Relaxed structures: InAl3

Films of InAl3 with (0001) faces were cut to different thicknesses. Each has the bulk's composition, and bare surfaces. The in-plane lattice was held at the bulk's, and all atoms relaxed.

InAl3 (P63/mmc), relaxed in PBE (VASP):
{"group": "P6_3/mmc", "cell": {"a": 5.925, "c": 5.141}, "sites": [["Al", "6h", 0.161, 0.322, 0.25], ["In", "2d", "1/3", "2/3", 0.75]]}

The (0001) surface of InAl3 (P63/mmc), 5.1 Å film, relaxed in PBE (VASP):
8
Lattice="5.9255 0 0 -2.9628 5.1316 0 0 0 15.5677" pbc="T T F"
In 0 3.421 6.008
Al 1.501 0.866 6.637
Al 4.425 0.866 6.637
Al 2.963 3.399 6.637
Al 0 1.733 8.931
Al -1.462 4.265 8.931
Al 1.462 4.265 8.931
In 2.963 1.711 9.559

The (0001) surface of InAl3 (P63/mmc), 7.7 Å film, relaxed in PBE (VASP):
12
Lattice="5.9255 0 0 -2.9628 5.1316 0 0 0 18.1354" pbc="T T F"
In 0 3.421 6.313
Al 1.432 0.827 6.691
Al 4.493 0.827 6.691
Al 2.963 3.478 6.691
Al 0 1.707 9.068
In 2.963 1.711 9.068
Al -1.484 4.278 9.068
Al 1.484 4.278 9.068
Al 1.432 0.827 11.444
Al 4.493 0.827 11.444
Al 2.963 3.478 11.444
In 0 3.421 11.822

The (0001) surface of InAl3 (P63/mmc), 10.3 Å film, relaxed in PBE (VASP):
16
Lattice="5.9255 0 0 -2.9628 5.1316 0 0 0 20.7031" pbc="T T F"
In 0 3.421 6.029
Al 1.455 0.84 6.701
Al 4.47 0.84 6.701
Al 2.963 3.451 6.701
Al 0 1.659 9.078
Al -1.526 4.302 9.078
Al 1.526 4.302 9.078
In 2.963 1.711 9.212
In 0 3.421 11.492
Al 1.437 0.829 11.626
Al 4.489 0.829 11.626
Al 2.963 3.473 11.626
Al 0 1.681 14.002
Al -1.507 4.291 14.002
Al 1.507 4.291 14.002
In 2.963 1.711 14.674

The (0001) surface of InAl3 (P63/mmc), 12.8 Å film, relaxed in PBE (VASP):
20
Lattice="5.9255 0 0 -2.9628 5.1316 0 0 0 23.2708" pbc="T T F"
In 0 3.421 6.208
Al 1.459 0.842 6.791
Al 4.466 0.842 6.791
Al 2.963 3.447 6.791
Al 0 1.724 9.076
Al -1.47 4.27 9.076
Al 1.47 4.27 9.076
In 2.963 1.711 9.297
Al 1.374 0.793 11.635
Al 4.552 0.793 11.635
In 0 3.421 11.635
Al 2.963 3.545 11.635
In 2.963 1.711 13.974
Al 0 1.724 14.194
Al -1.47 4.27 14.194
Al 1.47 4.27 14.194
Al 1.459 0.842 16.48
Al 4.466 0.842 16.48
Al 2.963 3.447 16.48
In 0 3.421 17.063
